Relaxed structures: CuInTe2

In CuInTe2, one In atom in 10 was replaced by Ti, Zr or Tl. All runs used one cell of 40 atoms, in which the atoms and the lattice relaxed.

Ti substituting for In in CuInTe2 (I-42d), 1 in 10, spin-polarized, relaxed in HSE06:
{"group": "I-4", "cell": {"a": 13.936, "c": 12.541}, "sites": [["Cu", "2b", 0, 0, 0.5], ["Cu", "2c", 0, 0.5, 0.25], ["Cu", "8g", 0.0992, 0.7019, 0.9993], ["Cu", "8g", 0.1002, 0.1998, 0.7504], ["In", "2d", 0, 0.5, 0.75], ["In", "8g", 0.0987, 0.6996, 0.5003], ["In", "8g", 0.1002, 0.1999, 0.2496], ["Te", "8g", 0.0386, 0.3557, 0.1246], ["Te", "8g", 0.0427, 0.8453, 0.8773], ["Te", "8g", 0.0555, 0.8609, 0.3751], ["Te", "8g", 0.0629, 0.3446, 0.6256], ["Te", "8g", 0.2394, 0.7557, 0.1244], ["Ti", "2a", 0, 0, 0]]}

Ti substituting for In in CuInTe2 (I-42d), 1 in 10, spin-polarized, relaxed in PBEsol:
{"group": "I-4", "cell": {"a": 13.771, "c": 12.377}, "sites": [["Cu", "2b", 0, 0, 0.5], ["Cu", "2c", 0, 0.5, 0.25], ["Cu", "8g", 0.0998, 0.7012, 0.9989], ["Cu", "8g", 0.0998, 0.1993, 0.7519], ["In", "2d", 0, 0.5, 0.75], ["In", "8g", 0.0982, 0.6996, 0.4996], ["In", "8g", 0.1007, 0.1987, 0.2483], ["Te", "8g", 0.0346, 0.3574, 0.1245], ["Te", "8g", 0.0398, 0.843, 0.881], ["Te", "8g", 0.0573, 0.8649, 0.3744], ["Te", "8g", 0.0665, 0.342, 0.6265], ["Te", "8g", 0.2363, 0.7572, 0.124], ["Ti", "2a", 0, 0, 0]]}

Ti substituting for In in CuInTe2 (I-42d), 1 in 10, spin-polarized, relaxed in r2SCAN:
{"group": "I-4", "cell": {"a": 13.892, "c": 12.492}, "sites": [["Cu", "2b", 0, 0, 0.5], ["Cu", "2c", 0, 0.5, 0.25], ["Cu", "8g", 0.0993, 0.7018, 0.999], ["Cu", "8g", 0.1, 0.1995, 0.7508], ["In", "2d", 0, 0.5, 0.75], ["In", "8g", 0.0985, 0.6995, 0.5], ["In", "8g", 0.1008, 0.1993, 0.2492], ["Te", "8g", 0.0362, 0.3566, 0.1247], ["Te", "8g", 0.0412, 0.8435, 0.8784], ["Te", "8g", 0.0565, 0.8632, 0.3749], ["Te", "8g", 0.0652, 0.3433, 0.6259], ["Te", "8g", 0.2373, 0.7569, 0.1241], ["Ti", "2a", 0, 0, 0]]}

Ti substituting for In in CuInTe2 (I-42d), 1 in 10, spin-polarized, relaxed in r2SCAN+D3(BJ)-ATM:
{"group": "I-4", "cell": {"a": 13.828, "c": 12.429}, "sites": [["Cu", "2b", 0, 0, 0.5], ["Cu", "2c", 0, 0.5, 0.25], ["Cu", "8g", 0.0993, 0.7019, 0.999], ["Cu", "8g", 0.1001, 0.1995, 0.7508], ["In", "2d", 0, 0.5, 0.75], ["In", "8g", 0.0983, 0.6994, 0.5], ["In", "8g", 0.1007, 0.1994, 0.2492], ["Te", "8g", 0.036, 0.3567, 0.1247], ["Te", "8g", 0.041, 0.8434, 0.8785], ["Te", "8g", 0.0565, 0.8633, 0.3749], ["Te", "8g", 0.0655, 0.3432, 0.6259], ["Te", "8g", 0.2372, 0.757, 0.124], ["Ti", "2a", 0, 0, 0]]}

Zr substituting for In in CuInTe2 (I-42d), 1 in 10, spin-polarized, relaxed in HSE06:
{"group": "I-4", "cell": {"a": 13.958, "c": 12.594}, "sites": [["Cu", "2b", 0, 0, 0.5], ["Cu", "2c", 0, 0.5, 0.25], ["Cu", "8g", 0.0984, 0.7009, 0.9996], ["Cu", "8g", 0.1012, 0.2005, 0.7477], ["In", "2d", 0, 0.5, 0.75], ["In", "8g", 0.0996, 0.6992, 0.5001], ["In", "8g", 0.1014, 0.2015, 0.2521], ["Te", "8g", 0.0389, 0.3555, 0.1254], ["Te", "8g", 0.0443, 0.8406, 0.8721], ["Te", "8g", 0.0552, 0.8603, 0.3759], ["Te", "8g", 0.0621, 0.3453, 0.6244], ["Te", "8g", 0.2379, 0.7572, 0.1233], ["Zr", "2a", 0, 0, 0]]}

Zr substituting for In in CuInTe2 (I-42d), 1 in 10, spin-polarized, relaxed in PBEsol:
{"group": "I-4", "cell": {"a": 13.808, "c": 12.444}, "sites": [["Cu", "2b", 0, 0, 0.5], ["Cu", "2c", 0, 0.5, 0.25], ["Cu", "8g", 0.0995, 0.7, 0], ["Cu", "8g", 0.1013, 0.2001, 0.7491], ["In", "2d", 0, 0.5, 0.75], ["In", "8g", 0.0991, 0.6996, 0.4996], ["In", "8g", 0.1006, 0.201, 0.2509], ["Te", "8g", 0.0348, 0.3578, 0.1249], ["Te", "8g", 0.0414, 0.8379, 0.8757], ["Te", "8g", 0.0573, 0.8647, 0.3754], ["Te", "8g", 0.0658, 0.3426, 0.6253], ["Te", "8g", 0.2353, 0.7583, 0.1235], ["Zr", "2a", 0, 0, 0]]}

Zr substituting for In in CuInTe2 (I-42d), 1 in 10, spin-polarized, relaxed in r2SCAN:
{"group": "I-4", "cell": {"a": 13.918, "c": 12.546}, "sites": [["Cu", "2b", 0, 0, 0.5], ["Cu", "2c", 0, 0.5, 0.25], ["Cu", "8g", 0.0988, 0.7008, 0.9996], ["Cu", "8g", 0.1011, 0.2002, 0.7481], ["In", "2d", 0, 0.5, 0.75], ["In", "8g", 0.0994, 0.6992, 0.5], ["In", "8g", 0.1014, 0.2012, 0.2518], ["Te", "8g", 0.0364, 0.3566, 0.1253], ["Te", "8g", 0.0428, 0.8387, 0.8732], ["Te", "8g", 0.0564, 0.8627, 0.3758], ["Te", "8g", 0.0644, 0.3439, 0.6247], ["Te", "8g", 0.2359, 0.7583, 0.1232], ["Zr", "2a", 0, 0, 0]]}

Zr substituting for In in CuInTe2 (I-42d), 1 in 10, spin-polarized, relaxed in r2SCAN+D3(BJ)-ATM:
{"group": "I-4", "cell": {"a": 13.85, "c": 12.489}, "sites": [["Cu", "2b", 0, 0, 0.5], ["Cu", "2c", 0, 0.5, 0.25], ["Cu", "8g", 0.0986, 0.7011, 0.9995], ["Cu", "8g", 0.1012, 0.2003, 0.7479], ["In", "2d", 0, 0.5, 0.75], ["In", "8g", 0.0994, 0.6991, 0.4999], ["In", "8g", 0.1016, 0.2012, 0.2521], ["Te", "8g", 0.0363, 0.3566, 0.1254], ["Te", "8g", 0.0427, 0.8386, 0.8728], ["Te", "8g", 0.0564, 0.8628, 0.3758], ["Te", "8g", 0.0647, 0.344, 0.6245], ["Te", "8g", 0.2358, 0.7585, 0.1231], ["Zr", "2a", 0, 0, 0]]}

Tl substituting for In in CuInTe2 (I-42d), 1 in 10, relaxed in HSE06:
{"group": "I-4", "cell": {"a": 13.984, "c": 12.55}, "sites": [["Cu", "2b", 0, 0, 0.5], ["Cu", "2c", 0, 0.5, 0.25], ["Cu", "8g", 0.0996, 0.6997, 0.9998], ["Cu", "8g", 0.1001, 0.2004, 0.749], ["In", "2d", 0, 0.5, 0.75], ["In", "8g", 0.1006, 0.2003, 0.2509], ["In", "8g", 0.1007, 0.7, 0.4998], ["Te", "8g", 0.0391, 0.3553, 0.1254], ["Te", "8g", 0.0452, 0.8359, 0.8722], ["Te", "8g", 0.0554, 0.861, 0.3751], ["Te", "8g", 0.0605, 0.3447, 0.6244], ["Te", "8g", 0.2382, 0.756, 0.1245], ["Tl", "2a", 0, 0, 0]]}

Tl substituting for In in CuInTe2 (I-42d), 1 in 10, relaxed in PBEsol:
{"group": "I-4", "cell": {"a": 13.823, "c": 12.439}, "sites": [["Cu", "2b", 0, 0, 0.5], ["Cu", "2c", 0, 0.5, 0.25], ["Cu", "8g", 0.0993, 0.6995, 0.9999], ["Cu", "8g", 0.1001, 0.2006, 0.7488], ["In", "2d", 0, 0.5, 0.75], ["In", "8g", 0.1008, 0.2002, 0.251], ["In", "8g", 0.1009, 0.7001, 0.4997], ["Te", "8g", 0.0354, 0.3572, 0.1255], ["Te", "8g", 0.0434, 0.8314, 0.8717], ["Te", "8g", 0.0573, 0.8649, 0.3751], ["Te", "8g", 0.0642, 0.3429, 0.6241], ["Te", "8g", 0.234, 0.7581, 0.1244], ["Tl", "2a", 0, 0, 0]]}

Tl substituting for In in CuInTe2 (I-42d), 1 in 10, relaxed in r2SCAN:
{"group": "I-4", "cell": {"a": 13.95, "c": 12.51}, "sites": [["Cu", "2b", 0, 0, 0.5], ["Cu", "2c", 0, 0.5, 0.25], ["Cu", "8g", 0.0994, 0.6996, 0.9997], ["Cu", "8g", 0.0998, 0.2006, 0.7489], ["In", "2d", 0, 0.5, 0.75], ["In", "8g", 0.1007, 0.2003, 0.251], ["In", "8g", 0.101, 0.7001, 0.4996], ["Te", "8g", 0.0369, 0.3564, 0.1255], ["Te", "8g", 0.0442, 0.8328, 0.8717], ["Te", "8g", 0.0566, 0.8633, 0.3751], ["Te", "8g", 0.0625, 0.3437, 0.6241], ["Te", "8g", 0.2356, 0.7573, 0.1245], ["Tl", "2a", 0, 0, 0]]}

Tl substituting for In in CuInTe2 (I-42d), 1 in 10, relaxed in r2SCAN+D3(BJ)-ATM:
{"group": "I-4", "cell": {"a": 13.886, "c": 12.445}, "sites": [["Cu", "2b", 0, 0, 0.5], ["Cu", "2c", 0, 0.5, 0.25], ["Cu", "8g", 0.0994, 0.6995, 0.9997], ["Cu", "8g", 0.0999, 0.2006, 0.7489], ["In", "2d", 0, 0.5, 0.75], ["In", "8g", 0.1007, 0.2002, 0.2509], ["In", "8g", 0.101, 0.7002, 0.4997], ["Te", "8g", 0.0368, 0.3565, 0.1255], ["Te", "8g", 0.0441, 0.8328, 0.8717], ["Te", "8g", 0.0566, 0.8634, 0.3751], ["Te", "8g", 0.0626, 0.3436, 0.6241], ["Te", "8g", 0.2355, 0.7573, 0.1245], ["Tl", "2a", 0, 0, 0]]}
